Relaxed structures: GeBi2S2Te2

Hydrostatic pressure was applied to GeBi2S2Te2. The atoms and the lattice relaxed at each pressure.

GeBi2S2Te2 (I-4m2), unstable to distortion according to a learned potential, relaxed in LDA (CP2K):
{"group": "I-4m2", "cell": {"a": 5.812, "c": 11.866}, "sites": [["Bi", "2b", 0, 0, 0.5], ["Bi", "2d", 0, 0.5, 0.75], ["Ge", "2a", 0, 0, 0], ["S", "4f", 0, 0.5, 0.5131], ["Te", "4e", 0, 0, 0.2411]]}

GeBi2S2Te2 (I-4m2), at 2 GPa, relaxed in r2SCAN (our DFT code):
{"group": "I-4m2", "cell": {"a": 5.832, "c": 11.845}, "sites": [["Bi", "2b", 0, 0, 0.5], ["Bi", "2d", 0, 0.5, 0.75], ["Ge", "2a", 0, 0, 0], ["S", "4f", 0, 0.5, 0.5112], ["Te", "4e", 0, 0, 0.2413]]}

GeBi2S2Te2 (I-4m2), at 2 GPa, relaxed in PBEsol (our DFT code):
{"group": "I-4m2", "cell": {"a": 5.773, "c": 11.734}, "sites": [["Bi", "2b", 0, 0, 0.5], ["Bi", "2d", 0, 0.5, 0.75], ["Ge", "2a", 0, 0, 0], ["S", "4f", 0, 0.5, 0.51], ["Te", "4e", 0, 0, 0.2405]]}

GeBi2S2Te2 (I-4m2), at 2 GPa, relaxed in r2SCAN+rVV10 (our DFT code):
{"group": "I-4m2", "cell": {"a": 5.804, "c": 11.782}, "sites": [["Bi", "2b", 0, 0, 0.5], ["Bi", "2d", 0, 0.5, 0.75], ["Ge", "2a", 0, 0, 0], ["S", "4f", 0, 0.5, 0.51], ["Te", "4e", 0, 0, 0.241]]}

GeBi2S2Te2 (I-4m2), at 2 GPa, relaxed in LDA (CP2K):
{"group": "I-4m2", "cell": {"a": 5.75, "c": 11.698}, "sites": [["Bi", "2b", 0, 0, 0.5], ["Bi", "2d", 0, 0.5, 0.75], ["Ge", "2a", 0, 0, 0], ["S", "4f", 0, 0.5, 0.5103], ["Te", "4e", 0, 0, 0.2402]]}

GeBi2S2Te2 (I-4m2), at 4 GPa, relaxed in r2SCAN (our DFT code):
{"group": "I-4m2", "cell": {"a": 5.773, "c": 11.712}, "sites": [["Bi", "2b", 0, 0, 0.5], ["Bi", "2d", 0, 0.5, 0.75], ["Ge", "2a", 0, 0, 0], ["S", "4f", 0, 0.5, 0.5091], ["Te", "4e", 0, 0, 0.2406]]}

GeBi2S2Te2 (I-4m2), at 4 GPa, relaxed in PBEsol (our DFT code):
{"group": "I-4m2", "cell": {"a": 5.718, "c": 11.598}, "sites": [["Bi", "2b", 0, 0, 0.5], ["Bi", "2d", 0, 0.5, 0.75], ["Ge", "2a", 0, 0, 0], ["S", "4f", 0, 0.5, 0.5077], ["Te", "4e", 0, 0, 0.2399]]}

GeBi2S2Te2 (I-4m2), at 4 GPa, relaxed in r2SCAN+rVV10 (our DFT code):
{"group": "I-4m2", "cell": {"a": 5.748, "c": 11.654}, "sites": [["Bi", "2b", 0, 0, 0.5], ["Bi", "2d", 0, 0.5, 0.75], ["Ge", "2a", 0, 0, 0], ["S", "4f", 0, 0.5, 0.5079], ["Te", "4e", 0, 0, 0.2404]]}

GeBi2S2Te2 (I-4m2), at 4 GPa, relaxed in LDA (CP2K):
{"group": "I-4m2", "cell": {"a": 5.697, "c": 11.562}, "sites": [["Bi", "2b", 0, 0, 0.5], ["Bi", "2d", 0, 0.5, 0.75], ["Ge", "2a", 0, 0, 0], ["S", "4f", 0, 0.5, 0.508], ["Te", "4e", 0, 0, 0.2396]]}

GeBi2S2Te2 (I-4m2), at 6 GPa, relaxed in r2SCAN (our DFT code):
{"group": "I-4m2", "cell": {"a": 5.721, "c": 11.594}, "sites": [["Bi", "2b", 0, 0, 0.5], ["Bi", "2d", 0, 0.5, 0.75], ["Ge", "2a", 0, 0, 0], ["S", "4f", 0, 0.5, 0.5071], ["Te", "4e", 0, 0, 0.24]]}

GeBi2S2Te2 (I-4m2), at 6 GPa, relaxed in PBEsol (our DFT code):
{"group": "I-4m2", "cell": {"a": 5.669, "c": 11.474}, "sites": [["Bi", "2b", 0, 0, 0.5], ["Bi", "2d", 0, 0.5, 0.75], ["Ge", "2a", 0, 0, 0], ["S", "4f", 0, 0.5, 0.5055], ["Te", "4e", 0, 0, 0.2393]]}

GeBi2S2Te2 (I-4m2), at 6 GPa, relaxed in r2SCAN+rVV10 (our DFT code):
{"group": "I-4m2", "cell": {"a": 5.698, "c": 11.539}, "sites": [["Bi", "2b", 0, 0, 0.5], ["Bi", "2d", 0, 0.5, 0.75], ["Ge", "2a", 0, 0, 0], ["S", "4f", 0, 0.5, 0.506], ["Te", "4e", 0, 0, 0.2398]]}

GeBi2S2Te2 (I-4m2), at 6 GPa, relaxed in LDA (CP2K):
{"group": "I-4m2", "cell": {"a": 5.649, "c": 11.443}, "sites": [["Bi", "2b", 0, 0, 0.5], ["Bi", "2d", 0, 0.5, 0.75], ["Ge", "2a", 0, 0, 0], ["S", "4f", 0, 0.5, 0.5059], ["Te", "4e", 0, 0, 0.2391]]}

GeBi2S2Te2 (I-4m2), at 8 GPa, relaxed in r2SCAN (our DFT code):
{"group": "I-4m2", "cell": {"a": 5.675, "c": 11.488}, "sites": [["Bi", "2b", 0, 0, 0.5], ["Bi", "2d", 0, 0.5, 0.75], ["Ge", "2a", 0, 0, 0], ["S", "4f", 0, 0.5, 0.5054], ["Te", "4e", 0, 0, 0.2396]]}

GeBi2S2Te2 (I-4m2), at 8 GPa, relaxed in PBEsol (our DFT code):
{"group": "I-4m2", "cell": {"a": 5.625, "c": 11.366}, "sites": [["Bi", "2b", 0, 0, 0.5], ["Bi", "2d", 0, 0.5, 0.75], ["Ge", "2a", 0, 0, 0], ["S", "4f", 0, 0.5, 0.5036], ["Te", "4e", 0, 0, 0.2388]]}

GeBi2S2Te2 (I-4m2), at 8 GPa, relaxed in r2SCAN+rVV10 (our DFT code):
{"group": "I-4m2", "cell": {"a": 5.654, "c": 11.438}, "sites": [["Bi", "2b", 0, 0, 0.5], ["Bi", "2d", 0, 0.5, 0.75], ["Ge", "2a", 0, 0, 0], ["S", "4f", 0, 0.5, 0.5043], ["Te", "4e", 0, 0, 0.2394]]}

GeBi2S2Te2 (I-4m2), at 8 GPa, relaxed in LDA (CP2K):
{"group": "I-4m2", "cell": {"a": 5.607, "c": 11.337}, "sites": [["Bi", "2b", 0, 0, 0.5], ["Bi", "2d", 0, 0.5, 0.75], ["Ge", "2a", 0, 0, 0], ["S", "4f", 0, 0.5, 0.5041], ["Te", "4e", 0, 0, 0.2387]]}
